Relaxed structures: RuO2

The amount of Si in RuO2 was varied, by putting it in place of one O atom in cells of 48, 24 and 12 atoms. In each cell the atoms and the lattice relaxed.

Si substituting for O in RuO2 (Pa-3), 3.12% Si, relaxed in r2SCAN (our DFT code):
{"group": "R3", "cell": {"a": 13.816, "c": 8.398}, "sites": [["O", "3a", 0, 0, 0.6372], ["O", "9b", 0.007, 0.5042, 0.6501], ["O", "9b", 0.0157, 0.8832, 0.8791], ["O", "9b", 0.0178, 0.3843, 0.8829], ["O", "9b", 0.0329, 0.8156, 0.2148], ["O", "9b", 0.0503, 0.6996, 0.4485], ["O", "9b", 0.0514, 0.2056, 0.4511], ["O", "9b", 0.1328, 0.0161, 0.113], ["O", "9b", 0.1479, 0.4488, 0.4482], ["O", "9b", 0.1685, 0.3375, 0.6839], ["O", "9b", 0.1792, 0.7159, 0.2146], ["Ru", "3a", 0, 0, 0.9946], ["Ru", "9b", 0.0004, 0.2499, 0.9992], ["Ru", "9b", 0.0843, 0.6675, 0.6657], ["Ru", "9b", 0.0875, 0.1757, 0.6679], ["Ru", "9b", 0.1665, 0.8328, 0.3317], ["Ru", "9b", 0.1715, 0.0859, 0.3247], ["Si", "3a", 0, 0, 0.4422]]}

Si substituting for O in RuO2 (Pa-3), 3.12% Si, relaxed in PBEsol (our DFT code):
{"group": "R3", "cell": {"a": 13.756, "c": 8.353}, "sites": [["O", "3a", 0, 0, 0.6408], ["O", "9b", 0.008, 0.5047, 0.6494], ["O", "9b", 0.0154, 0.8831, 0.8793], ["O", "9b", 0.0176, 0.3843, 0.8826], ["O", "9b", 0.0328, 0.8158, 0.2151], ["O", "9b", 0.0502, 0.6998, 0.4483], ["O", "9b", 0.0508, 0.2053, 0.4506], ["O", "9b", 0.1329, 0.0159, 0.1135], ["O", "9b", 0.1483, 0.449, 0.448], ["O", "9b", 0.1683, 0.3371, 0.6835], ["O", "9b", 0.1792, 0.7158, 0.2145], ["Ru", "3a", 0, 0, 0.9956], ["Ru", "9b", 0.0003, 0.2498, 0.9989], ["Ru", "9b", 0.0845, 0.6676, 0.6656], ["Ru", "9b", 0.0872, 0.1749, 0.6674], ["Ru", "9b", 0.1664, 0.8329, 0.3316], ["Ru", "9b", 0.172, 0.0859, 0.3256], ["Si", "3a", 0, 0, 0.442]]}

Si substituting for O in RuO2 (Pa-3), 3.12% Si, relaxed in HSE06 (our DFT code):
{"group": "R3", "cell": {"a": 13.693, "c": 8.363}, "sites": [["O", "3a", 0, 0, 0.6448], ["O", "9b", 0.0039, 0.5026, 0.6487], ["O", "9b", 0.0156, 0.8826, 0.8792], ["O", "9b", 0.017, 0.3838, 0.8822], ["O", "9b", 0.0341, 0.8162, 0.2129], ["O", "9b", 0.0502, 0.7002, 0.4488], ["O", "9b", 0.052, 0.2056, 0.4504], ["O", "9b", 0.1322, 0.0153, 0.1121], ["O", "9b", 0.1482, 0.4488, 0.4489], ["O", "9b", 0.1691, 0.3384, 0.6842], ["O", "9b", 0.1793, 0.716, 0.2145], ["Ru", "3a", 0, 0, 0.9939], ["Ru", "9b", 0.0001, 0.2497, 0.9991], ["Ru", "9b", 0.0839, 0.6674, 0.665], ["Ru", "9b", 0.0875, 0.1759, 0.6687], ["Ru", "9b", 0.1666, 0.8328, 0.3314], ["Ru", "9b", 0.1699, 0.0858, 0.3236], ["Si", "3a", 0, 0, 0.4521]]}

Si substituting for O in RuO2 (Pa-3), 3.12% Si, relaxed in HISS (our DFT code):
{"group": "R3", "cell": {"a": 13.645, "c": 8.337}, "sites": [["O", "3a", 0, 0, 0.6453], ["O", "9b", 0.0032, 0.5028, 0.6484], ["O", "9b", 0.015, 0.8825, 0.8779], ["O", "9b", 0.017, 0.3832, 0.8824], ["O", "9b", 0.0342, 0.8158, 0.2116], ["O", "9b", 0.0504, 0.7001, 0.4501], ["O", "9b", 0.0534, 0.2066, 0.45], ["O", "9b", 0.1319, 0.0144, 0.1107], ["O", "9b", 0.1477, 0.449, 0.449], ["O", "9b", 0.1691, 0.8292, 0.685], ["O", "9b", 0.1799, 0.7168, 0.2157], ["Ru", "3a", 0, 0, 0.9926], ["Ru", "9b", 0.0005, 0.2494, 0.9994], ["Ru", "9b", 0.084, 0.667, 0.6647], ["Ru", "9b", 0.0879, 0.1759, 0.6697], ["Ru", "9b", 0.1668, 0.8326, 0.3317], ["Ru", "9b", 0.1693, 0.0853, 0.3229], ["Si", "3a", 0, 0, 0.4545]]}

Si substituting for O in RuO2 (Pa-3), 6.25% Si, relaxed in r2SCAN (our DFT code):
{"group": "R3", "cell": {"a": 6.982, "c": 16.811}, "sites": [["O", "3a", 0, 0, 0.3181], ["O", "3a", 0, 0, 0.6769], ["O", "3a", 0, 0, 0.8254], ["O", "9b", 0.0279, 0.7671, 0.9409], ["O", "9b", 0.0358, 0.7684, 0.4384], ["O", "9b", 0.1009, 0.3985, 0.7232], ["O", "9b", 0.1057, 0.4091, 0.2234], ["Ru", "3a", 0, 0, 0.4968], ["Ru", "3a", 0, 0, 0.9984], ["Ru", "9b", 0.0067, 0.5045, 0.4958], ["Ru", "9b", 0.1742, 0.3498, 0.3329], ["Si", "3a", 0, 0, 0.2205]]}

Si substituting for O in RuO2 (Pa-3), 6.25% Si, relaxed in PBEsol (our DFT code):
{"group": "R3", "cell": {"a": 6.953, "c": 16.7}, "sites": [["O", "3a", 0, 0, 0.3203], ["O", "3a", 0, 0, 0.676], ["O", "3a", 0, 0, 0.8241], ["O", "9b", 0.0281, 0.767, 0.941], ["O", "9b", 0.0347, 0.7674, 0.4385], ["O", "9b", 0.0999, 0.3983, 0.7232], ["O", "9b", 0.1047, 0.409, 0.223], ["Ru", "3a", 0, 0, 0.4965], ["Ru", "3a", 0, 0, 0.9991], ["Ru", "9b", 0.0077, 0.5043, 0.4961], ["Ru", "9b", 0.1739, 0.3483, 0.3325], ["Si", "3a", 0, 0, 0.2209]]}

Si substituting for O in RuO2 (Pa-3), 6.25% Si, relaxed in HSE06 (our DFT code):
{"group": "R3", "cell": {"a": 6.913, "c": 16.797}, "sites": [["O", "3a", 0, 0, 0.32], ["O", "3a", 0, 0, 0.6768], ["O", "3a", 0, 0, 0.8253], ["O", "9b", 0.0275, 0.7675, 0.9401], ["O", "9b", 0.0373, 0.77, 0.4383], ["O", "9b", 0.1032, 0.4, 0.7229], ["O", "9b", 0.1065, 0.4076, 0.2234], ["Ru", "3a", 0, 0, 0.4972], ["Ru", "3a", 0, 0, 0.9972], ["Ru", "9b", 0.0044, 0.5051, 0.4953], ["Ru", "9b", 0.1735, 0.3507, 0.3332], ["Si", "3a", 0, 0, 0.2236]]}

Si substituting for O in RuO2 (Pa-3), 6.25% Si, relaxed in HISS (our DFT code):
{"group": "R3", "cell": {"a": 6.883, "c": 16.767}, "sites": [["O", "3a", 0, 0, 0.3198], ["O", "3a", 0, 0, 0.6774], ["O", "3a", 0, 0, 0.826], ["O", "9b", 0.0274, 0.7682, 0.9395], ["O", "9b", 0.0391, 0.7719, 0.4382], ["O", "9b", 0.1062, 0.4021, 0.7228], ["O", "9b", 0.1066, 0.4056, 0.2236], ["Ru", "3a", 0, 0, 0.4975], ["Ru", "3a", 0, 0, 0.9964], ["Ru", "9b", 0.0039, 0.5066, 0.495], ["Ru", "9b", 0.1728, 0.3511, 0.3336], ["Si", "3a", 0, 0, 0.2247]]}

Si substituting for O in RuO2 (Pa-3), 12.5% Si, relaxed in r2SCAN (our DFT code):
{"group": "R3", "cell": {"a": 7.206, "c": 8.27}, "sites": [["O", "3a", 0, 0, 0.6315], ["O", "9b", 0.03, 0.7697, 0.1105], ["O", "9b", 0.1003, 0.404, 0.5446], ["Ru", "3a", 0, 0, 0.9928], ["Ru", "9b", 0.0048, 0.5015, 0.993], ["Si", "3a", 0, 0, 0.4314]]}

Si substituting for O in RuO2 (Pa-3), 12.5% Si, relaxed in PBEsol (our DFT code):
{"group": "R3", "cell": {"a": 7.188, "c": 8.188}, "sites": [["O", "3a", 0, 0, 0.633], ["O", "9b", 0.0288, 0.768, 0.1098], ["O", "9b", 0.1003, 0.4043, 0.5456], ["Ru", "3a", 0, 0, 0.994], ["Ru", "9b", 0.0013, 0.4997, 0.9929], ["Si", "3a", 0, 0, 0.4281]]}

Si substituting for O in RuO2 (Pa-3), 12.5% Si, relaxed in r2SCAN+rVV10 (VASP):
{"group": "R3", "cell": {"a": 7.189, "c": 8.268}, "sites": [["O", "3a", 0, 0, 0.6327], ["O", "9b", 0.0289, 0.7691, 0.1102], ["O", "9b", 0.0998, 0.4042, 0.5445], ["Ru", "3a", 0, 0, 0.9926], ["Ru", "9b", 0.0047, 0.5016, 0.9929], ["Si", "3a", 0, 0, 0.4321]]}

Si substituting for O in RuO2 (Pa-3), 12.5% Si, relaxed in HSE06 (our DFT code):
{"group": "R3", "cell": {"a": 6.933, "c": 8.598}, "sites": [["O", "3a", 0, 0, 0.6465], ["O", "9b", 0.0367, 0.7784, 0.1067], ["O", "9b", 0.1023, 0.3996, 0.5403], ["Ru", "3a", 0, 0, 0.9864], ["Ru", "9b", 0.0192, 0.5102, 0.9893], ["Si", "3a", 0, 0, 0.4584]]}

Si substituting for O in RuO2 (Pa-3), 12.5% Si, relaxed in HISS (our DFT code):
{"group": "R3", "cell": {"a": 6.841, "c": 8.732}, "sites": [["O", "3a", 0, 0, 0.6454], ["O", "9b", 0.0387, 0.7847, 0.1047], ["O", "9b", 0.1071, 0.403, 0.5408], ["Ru", "3a", 0, 0, 0.9863], ["Ru", "9b", 0.0222, 0.5125, 0.9896], ["Si", "3a", 0, 0, 0.463]]}
